Tetragonal Sc6AgAuIn4 from first principles

This crystal was built from Sc3AuIn2 (P4/mmm) by replacing 50% of the Au by Cu in an ordered pattern, then replacing Cu by Ag.

The geometry is from r2SCAN (500 eV cutoff) under symmetry constraints. Values from the hybrid HSE06, PBEsol and the machine-learned potential PET-MAD-S 1.6 follow a separate relaxation.

Computing times, on virtual CPUs of a shared Intel Xeon server
Method | k-points | One run
r2SCAN | 7×7×7 | 1.9 min on 2 CPUs
PBEsol | 7×7×7 | 2.3 min on 1 CPU
HSE06 | 7×7×7 | 1.7 min on 16 CPUs
PET-MAD-S 1.6 | n/a | under 1 s on 1 CPU
One run is the wall time to compute the 12-atom cell from scratch, at fixed geometry with those k-points, plus any analysis of its bands, orbitals and charges, which differs between methods.

HSE06 tends to make a metal's bands too wide and its moments too large, so a GGA is often nearer to measurement. The density of states is a broadened average over interpolated bands, and can be 20% or more from the value at the Fermi level itself.

Property | r2SCAN | HSE06 | PBEsol | PET-MAD-S 1.6
Formation energy (eV/atom) | −0.563 | −0.536 | −0.527 | −0.544
Volume per atom (Å³) | 21.47 | 21.61 | 20.84 | 21.47
Bulk modulus (GPa) | n/a | n/a | 82 | 70
Density of states within 0.4 eV of E_F (states/eV per atom) | 0.77 | 0.52 | 0.84 | n/a
Shear modulus (GPa) | n/a | n/a | 35 | 31
Debye temperature from elasticity (K) | n/a | n/a | 274 | 256
Highest phonon at Γ (cm⁻¹) | n/a | n/a | 245 | 230

It has no band gap in r2SCAN, and the states at the Fermi level are mainly Sc d. It has none in HSE06 either.

At 0 K, PBEsol finds no imaginary vibration at the zone centre.

The crystal is tetragonal, I4/mmm (No. 139), with a = 4.756 Å, c = 22.782 Å. Its sites are Sc 4d (0, 1/2, 1/4), 8g (0, 1/2, 0.0750); In 4e (0, 0, 0.3381), 4e (0, 0, 0.1626); Ag 2b (0, 0, 1/2); Au 2a (0, 0, 0).